Relaxed structures: Ba2Pd3AgSb4

One point defect at a time was put into Ba2Pd3AgSb4: Pd vacancy (4-fold site); Sb vacancy (site 1 of 3); Ag interstitial. The perfect cell has 30 atoms. Its lattice was held, and the atoms relaxed.

Ba2Pd3AgSb4 (P-4m2), relaxed in r2SCAN:
{"group": "P-4m2", "cell": {"a": 4.801, "c": 10.883}, "sites": [["Ag", "1b", 0.5, 0.5, 0], ["Ba", "2g", 0, 0.5, 0.7539], ["Pd", "1a", 0, 0, 0], ["Pd", "2g", 0, 0.5, 0.3823], ["Sb", "1c", 0.5, 0.5, 0.5], ["Sb", "1d", 0, 0, 0.5], ["Sb", "2g", 0, 0.5, 0.1326]]}

Ba2Pd3AgSb4 (P-4m2), relaxed in PBEsol:
{"group": "P-4m2", "cell": {"a": 4.738, "c": 10.762}, "sites": [["Ag", "1b", 0.5, 0.5, 0], ["Ba", "2g", 0, 0.5, 0.7533], ["Pd", "1a", 0, 0, 0], ["Pd", "2g", 0, 0.5, 0.3803], ["Sb", "1c", 0.5, 0.5, 0.5], ["Sb", "1d", 0, 0, 0.5], ["Sb", "2g", 0, 0.5, 0.1322]]}

A neutral Pd vacancy (4-fold site) in Ba2Pd3AgSb4 (P-4m2), 30-atom cell, relaxed in r2SCAN:
{"group": "C222", "cell": {"a": 6.789, "b": 20.368, "c": 10.883}, "sites": [["Ag", "2b", 0, 0.5, 0], ["Ag", "4g", 0, 0.1672, 0], ["Ba", "4k", 0.25, 0.25, 0.7494], ["Ba", "8l", 0.2414, 0.0803, 0.2406], ["Pd", "4g", 0, 0.3253, 0], ["Pd", "4k", 0.25, 0.25, 0.3838], ["Pd", "8l", 0.2479, 0.4167, 0.6179], ["Sb", "2c", 0, 0.5, 0.5], ["Sb", "2d", 0, 0, 0.5], ["Sb", "4h", 0, 0.1658, 0.5], ["Sb", "4h", 0, 0.3335, 0.5], ["Sb", "4k", 0.25, 0.25, 0.1363], ["Sb", "8l", 0.2305, 0.4097, 0.8667]]}

A neutral Pd vacancy (4-fold site) in Ba2Pd3AgSb4 (P-4m2), 30-atom cell, relaxed in PBEsol:
{"group": "C222", "cell": {"a": 6.701, "b": 20.103, "c": 10.762}, "sites": [["Ag", "2b", 0, 0.5, 0], ["Ag", "4g", 0, 0.1679, 0], ["Ba", "4k", 0.25, 0.25, 0.749], ["Ba", "8l", 0.2428, 0.0806, 0.2418], ["Pd", "4g", 0, 0.3254, 0], ["Pd", "4k", 0.25, 0.25, 0.3827], ["Pd", "8l", 0.2486, 0.4169, 0.6205], ["Sb", "2c", 0, 0.5, 0.5], ["Sb", "2d", 0, 0, 0.5], ["Sb", "4h", 0, 0.1658, 0.5], ["Sb", "4h", 0, 0.3338, 0.5], ["Sb", "4k", 0.25, 0.25, 0.1368], ["Sb", "8l", 0.2323, 0.4101, 0.8682]]}

A neutral Sb vacancy (site 1 of 3) in Ba2Pd3AgSb4 (P-4m2), 30-atom cell, relaxed in r2SCAN:
{"group": "C222", "cell": {"a": 6.789, "b": 20.368, "c": 10.883}, "sites": [["Ag", "2b", 0, 0.5, 0], ["Ag", "4g", 0, 0.1668, 0], ["Ba", "4k", 0.25, 0.25, 0.7546], ["Ba", "8l", 0.2476, 0.4176, 0.2506], ["Pd", "2a", 0, 0, 0], ["Pd", "4g", 0, 0.334, 0], ["Pd", "4k", 0.25, 0.25, 0.3864], ["Pd", "8l", 0.2344, 0.0858, 0.6214], ["Sb", "2d", 0, 0, 0.5], ["Sb", "4h", 0, 0.1694, 0.5], ["Sb", "4h", 0, 0.3389, 0.5], ["Sb", "4k", 0.25, 0.25, 0.1341], ["Sb", "8l", 0.2491, 0.0834, 0.8675]]}

A neutral Sb vacancy (site 1 of 3) in Ba2Pd3AgSb4 (P-4m2), 30-atom cell, relaxed in PBEsol:
{"group": "C222", "cell": {"a": 6.701, "b": 20.103, "c": 10.762}, "sites": [["Ag", "2b", 0, 0.5, 0], ["Ag", "4g", 0, 0.1671, 0], ["Ba", "4k", 0.25, 0.25, 0.7534], ["Ba", "8l", 0.2477, 0.4178, 0.2507], ["Pd", "2a", 0, 0, 0], ["Pd", "4g", 0, 0.3335, 0], ["Pd", "4k", 0.25, 0.25, 0.3845], ["Pd", "8l", 0.2371, 0.085, 0.6223], ["Sb", "2d", 0, 0, 0.5], ["Sb", "4h", 0, 0.1688, 0.5], ["Sb", "4h", 0, 0.3388, 0.5], ["Sb", "4k", 0.25, 0.25, 0.1342], ["Sb", "8l", 0.2493, 0.0837, 0.8681]]}

A neutral Ag interstitial in Ba2Pd3AgSb4 (P-4m2), 30-atom cell, relaxed in r2SCAN:
31
Lattice="4.8009 4.8009 0 -4.8009 9.6018 0 0 0 10.8834" pbc="T T T"
Pd 4.723 4.801 0.024
Ag -2.401 7.24 0.034
Ag 2.246 7.163 0.034
Pd -0.08 4.919 0.077
Pd -0.075 9.483 0.077
Sb 2.323 9.602 1.442
Sb 2.323 4.776 1.465
Sb -2.478 9.627 1.465
Ba -0.087 2.408 2.661
Ba -0.077 7.201 2.703
Ba -0.068 11.994 2.661
Pd 2.323 9.602 4.138
Pd 2.301 4.779 4.157
Pd -2.456 9.623 4.157
Sb 4.723 4.801 5.341
Sb -0.12 4.78 5.392
Sb -2.46 7.21 5.421
Sb 2.305 7.193 5.421
Sb -0.035 9.623 5.392
Sb 2.323 2.4 5.463
Pd -0.124 2.41 6.711
Pd -0.077 7.201 6.693
Pd -0.031 11.992 6.711
Ag 4.723 4.801 8.096
Ba 1.883 4.764 8.2
Ba -2.038 9.638 8.2
Ba 2.323 9.602 8.205
Sb -0.077 7.201 9.429
Sb -0.157 2.395 9.521
Sb 0.002 12.007 9.521
Ag 2.323 2.4 10.869

A neutral Ag interstitial in Ba2Pd3AgSb4 (P-4m2), 30-atom cell, relaxed in PBEsol:
31
Lattice="4.7383 4.7383 0 -4.7383 9.4767 0 0 0 10.7623" pbc="T T T"
Pd 4.662 4.738 0.032
Ag -2.366 7.149 0.036
Ag 2.213 7.066 0.036
Pd -0.073 4.841 0.066
Pd -0.079 9.374 0.066
Sb 2.297 4.709 1.445
Sb -2.45 9.506 1.445
Sb 2.293 9.477 1.416
Ba -0.085 2.378 2.64
Ba -0.068 11.837 2.64
Ba -0.076 7.108 2.676
Pd 2.271 4.715 4.092
Pd -2.424 9.5 4.092
Pd 2.293 9.477 4.067
Sb -0.118 4.723 5.33
Sb 4.662 4.738 5.283
Sb -0.035 9.492 5.33
Sb 2.293 2.369 5.409
Sb -2.432 7.116 5.358
Sb 2.279 7.099 5.358
Pd -0.076 7.108 6.638
Pd -0.122 2.391 6.666
Pd -0.031 11.824 6.666
Ag 4.662 4.738 8.018
Ba 1.861 4.708 8.097
Ba -2.014 9.507 8.097
Ba 2.293 9.477 8.104
Sb -0.076 7.108 9.323
Sb -0.157 2.384 9.425
Sb 0.004 11.831 9.425
Ag 2.293 2.369 10.742
